Relaxed structures: Rb2NaIrO6

In Rb2NaIrO6, every Na atom was replaced by Li, K or Cs. Each began in the structure of Rb2NaIrO6, and the atoms and the lattice relaxed within its symmetry.

Rb2NaIrO6 (Fm-3m), relaxed in PBEsol (VASP):
{"group": "Fm-3m", "cell": {"a": 8.426}, "sites": [["Ir", "4b", 0, 0, 0.5], ["Na", "4a", 0, 0, 0], ["O", "24e", 0, 0, 0.28], ["Rb", "8c", 0.25, 0.25, 0.25]]}

Rb2NaIrO6 (Fm-3m), relaxed in LDA (Quantum ESPRESSO):
{"group": "Fm-3m", "cell": {"a": 8.233}, "sites": [["Ir", "4b", 0, 0, 0.5], ["Na", "4a", 0, 0, 0], ["O", "24e", 0, 0, 0.277], ["Rb", "8c", 0.25, 0.25, 0.25]]}

Rb2NaIrO6 (Fm-3m), relaxed in MS0 (VASP):
{"group": "Fm-3m", "cell": {"a": 8.475}, "sites": [["Ir", "4b", 0, 0, 0.5], ["Na", "4a", 0, 0, 0], ["O", "24e", 0, 0, 0.2819], ["Rb", "8c", 0.25, 0.25, 0.25]]}

Rb2NaIrO6 (Fm-3m), relaxed in HSE06 (VASP):
{"group": "Fm-3m", "cell": {"a": 8.51}, "sites": [["Ir", "4b", 0, 0, 0.5], ["Na", "4a", 0, 0, 0], ["O", "24e", 0, 0, 0.2843], ["Rb", "8c", 0.25, 0.25, 0.25]]}

Rb2NaIrO6 (Fm-3m), relaxed in vdW-DF-cx (SIESTA):
{"group": "Fm-3m", "cell": {"a": 8.457}, "sites": [["Ir", "4b", 0, 0, 0.5], ["Na", "4a", 0, 0, 0], ["O", "24e", 0, 0, 0.2805], ["Rb", "8c", 0.25, 0.25, 0.25]]}

Rb2LiIrO6 (Fm-3m), unstable to distortion according to a learned potential, relaxed in PBEsol (VASP):
{"group": "Fm-3m", "cell": {"a": 8.161}, "sites": [["Ir", "4b", 0, 0, 0.5], ["Li", "4a", 0, 0, 0], ["O", "24e", 0, 0, 0.2721], ["Rb", "8c", 0.25, 0.25, 0.25]]}

Rb2LiIrO6 (Fm-3m), unstable to distortion according to a learned potential, relaxed in LDA (Quantum ESPRESSO):
{"group": "Fm-3m", "cell": {"a": 7.973}, "sites": [["Ir", "4b", 0, 0, 0.5], ["Li", "4a", 0, 0, 0], ["O", "24e", 0, 0, 0.2689], ["Rb", "8c", 0.25, 0.25, 0.25]]}

Rb2LiIrO6 (Fm-3m), unstable to distortion according to a learned potential, relaxed in MS0 (VASP):
{"group": "Fm-3m", "cell": {"a": 8.245}, "sites": [["Ir", "4b", 0, 0, 0.5], ["Li", "4a", 0, 0, 0], ["O", "24e", 0, 0, 0.2752], ["Rb", "8c", 0.25, 0.25, 0.25]]}

Rb2LiIrO6 (Fm-3m), unstable to distortion according to a learned potential, relaxed in HSE06 (VASP):
{"group": "Fm-3m", "cell": {"a": 8.266}, "sites": [["Ir", "4b", 0, 0, 0.5], ["Li", "4a", 0, 0, 0], ["O", "24e", 0, 0, 0.2775], ["Rb", "8c", 0.25, 0.25, 0.25]]}

Rb2LiIrO6 (Fm-3m), unstable to distortion according to a learned potential, relaxed in vdW-DF-cx (SIESTA):
{"group": "Fm-3m", "cell": {"a": 8.184}, "sites": [["Ir", "4b", 0, 0, 0.5], ["Li", "4a", 0, 0, 0], ["O", "24e", 0, 0, 0.2725], ["Rb", "8c", 0.25, 0.25, 0.25]]}

Rb2KIrO6 (Fm-3m), relaxed in PBEsol (VASP):
{"group": "Fm-3m", "cell": {"a": 8.831}, "sites": [["Ir", "4b", 0, 0, 0.5], ["K", "4a", 0, 0, 0], ["O", "24e", 0, 0, 0.2905], ["Rb", "8c", 0.25, 0.25, 0.25]]}

Rb2KIrO6 (Fm-3m), relaxed in LDA (Quantum ESPRESSO):
{"group": "Fm-3m", "cell": {"a": 8.624}, "sites": [["Ir", "4b", 0, 0, 0.5], ["K", "4a", 0, 0, 0], ["O", "24e", 0, 0, 0.2876], ["Rb", "8c", 0.25, 0.25, 0.25]]}

Rb2KIrO6 (Fm-3m), relaxed in MS0 (VASP):
{"group": "Fm-3m", "cell": {"a": 8.9}, "sites": [["Ir", "4b", 0, 0, 0.5], ["K", "4a", 0, 0, 0], ["O", "24e", 0, 0, 0.2928], ["Rb", "8c", 0.25, 0.25, 0.25]]}

Rb2KIrO6 (Fm-3m), relaxed in HSE06 (VASP):
{"group": "Fm-3m", "cell": {"a": 8.914}, "sites": [["Ir", "4b", 0, 0, 0.5], ["K", "4a", 0, 0, 0], ["O", "24e", 0, 0, 0.2944], ["Rb", "8c", 0.25, 0.25, 0.25]]}

Rb2KIrO6 (Fm-3m), relaxed in vdW-DF-cx (SIESTA):
{"group": "Fm-3m", "cell": {"a": 8.846}, "sites": [["Ir", "4b", 0, 0, 0.5], ["K", "4a", 0, 0, 0], ["O", "24e", 0, 0, 0.2905], ["Rb", "8c", 0.25, 0.25, 0.25]]}

Rb2CsIrO6 (Fm-3m), unstable to distortion according to a learned potential, relaxed in PBEsol (VASP):
{"group": "Fm-3m", "cell": {"a": 9.301}, "sites": [["Cs", "4a", 0, 0, 0], ["Ir", "4b", 0, 0, 0.5], ["O", "24e", 0, 0, 0.3011], ["Rb", "8c", 0.25, 0.25, 0.25]]}

Rb2CsIrO6 (Fm-3m), unstable to distortion according to a learned potential, relaxed in LDA (Quantum ESPRESSO):
{"group": "Fm-3m", "cell": {"a": 9.094}, "sites": [["Cs", "4a", 0, 0, 0], ["Ir", "4b", 0, 0, 0.5], ["O", "24e", 0, 0, 0.2986], ["Rb", "8c", 0.25, 0.25, 0.25]]}

Rb2CsIrO6 (Fm-3m), unstable to distortion according to a learned potential, relaxed in MS0 (VASP):
{"group": "Fm-3m", "cell": {"a": 9.381}, "sites": [["Cs", "4a", 0, 0, 0], ["Ir", "4b", 0, 0, 0.5], ["O", "24e", 0, 0, 0.3035], ["Rb", "8c", 0.25, 0.25, 0.25]]}

Rb2CsIrO6 (Fm-3m), unstable to distortion according to a learned potential, relaxed in HSE06 (VASP):
{"group": "Fm-3m", "cell": {"a": 9.383}, "sites": [["Cs", "4a", 0, 0, 0], ["Ir", "4b", 0, 0, 0.5], ["O", "24e", 0, 0, 0.3047], ["Rb", "8c", 0.25, 0.25, 0.25]]}

Rb2CsIrO6 (Fm-3m), unstable to distortion according to a learned potential, relaxed in vdW-DF-cx (SIESTA):
{"group": "Fm-3m", "cell": {"a": 9.299}, "sites": [["Cs", "4a", 0, 0, 0], ["Ir", "4b", 0, 0, 0.5], ["O", "24e", 0, 0, 0.3008], ["Rb", "8c", 0.25, 0.25, 0.25]]}
